Relaxed structures: InGaS2

Sheets with different numbers of (0001) layers were taken from layered InGaS2, stacked as in the bulk. Indices refer to the conventional cell of the ordered crystal (R3m). Each sheet stands free in vacuum, and its atoms and in-plane lattice relaxed.

InGaS2 (R3m), relaxed in r2SCAN+D3(BJ) (VASP):
{"group": "R3m", "cell": {"a": 3.713, "c": 23.878}, "sites": [["Ga", "3a", 0, 0, 0.0576], ["In", "3a", 0, 0, 0.9481], ["S", "3a", 0, 0, 0.5619], ["S", "3a", 0, 0, 0.7665]]}

InGaS2 (R3m), relaxed in rev-vdW-DF2 (VASP):
{"group": "R3m", "cell": {"a": 3.739, "c": 23.784}, "sites": [["Ga", "3a", 0, 0, 0.0582], ["In", "3a", 0, 0, 0.9475], ["S", "3a", 0, 0, 0.5602], ["S", "3a", 0, 0, 0.7681]]}

A sheet of InGaS2 (R3m), 1 layer, relaxed in r2SCAN+D3(BJ) (VASP):
4
Lattice="3.7107 0 0 -1.8554 3.2136 0 0 0 17.9447" pbc="T T F"
S 1.855 1.071 6.519
Ga 0 0 7.539
In 0 0 10.159
S 1.855 1.071 11.42

A sheet of InGaS2 (R3m), 1 layer, relaxed in rev-vdW-DF2 (VASP):
4
Lattice="3.7304 0 0 -1.8652 3.2306 0 0 0 17.9447" pbc="T T F"
S 1.865 1.077 6.492
Ga 0 0 7.533
In 0 0 10.166
S 1.865 1.077 11.446

A sheet of InGaS2 (R3m), 2 layers, relaxed in r2SCAN+D3(BJ) (VASP):
8
Lattice="3.7123 0 0 -1.8562 3.215 0 0 0 25.872" pbc="T T F"
S 1.856 1.072 6.498
Ga 0 0 7.517
In 0 0 10.134
S 1.856 1.072 11.39
S 0 0 14.476
Ga 0 2.143 15.491
In 0 2.143 18.108
S 0 0 19.368

A sheet of InGaS2 (R3m), 2 layers, relaxed in rev-vdW-DF2 (VASP):
8
Lattice="3.7348 0 0 -1.8674 3.2345 0 0 0 25.872" pbc="T T F"
S 1.867 1.078 6.474
Ga 0 0 7.513
In 0 0 10.147
S 1.867 1.078 11.425
S 0 0 14.44
Ga 0 2.156 15.479
In 0 2.156 18.113
S 0 0 19.391

A sheet of InGaS2 (R3m), 3 layers, relaxed in r2SCAN+D3(BJ) (VASP):
12
Lattice="3.7121 0 0 -1.8561 3.2148 0 0 0 33.7992" pbc="T T F"
S 1.856 1.072 6.442
Ga 0 0 7.461
In 0 0 10.08
S 1.856 1.072 11.338
S 0 0 14.451
Ga 0 2.143 15.466
In 0 2.143 18.085
S 0 0 19.343
S 0 2.143 22.457
Ga 1.856 1.072 23.472
In 1.856 1.072 26.091
S 0 2.143 27.351

A sheet of InGaS2 (R3m), 3 layers, relaxed in rev-vdW-DF2 (VASP):
12
Lattice="3.7356 0 0 -1.8678 3.2351 0 0 0 33.7992" pbc="T T F"
S 1.868 1.078 6.45
Ga 0 0 7.487
In 0 0 10.122
S 1.868 1.078 11.4
S 0 0 14.421
Ga 0 2.157 15.459
In 0 2.157 18.094
S 0 0 19.372
S 0 2.157 22.394
Ga 1.868 1.078 23.432
In 1.868 1.078 26.066
S 0 2.157 27.343
